Relaxed structures: HfN

In HfN, every Hf atom was replaced by Sc or Ti. Each began in the structure of HfN, and the atoms and the lattice relaxed within its symmetry.

ScN (Fm-3m), held on the lattice of HfN, relaxed in PBEsol (Quantum ESPRESSO):
{"group": "Fm-3m", "cell": {"a": 4.497}, "sites": [["N", "4b", 0, 0, 0.5], ["Sc", "4a", 0, 0, 0]]}
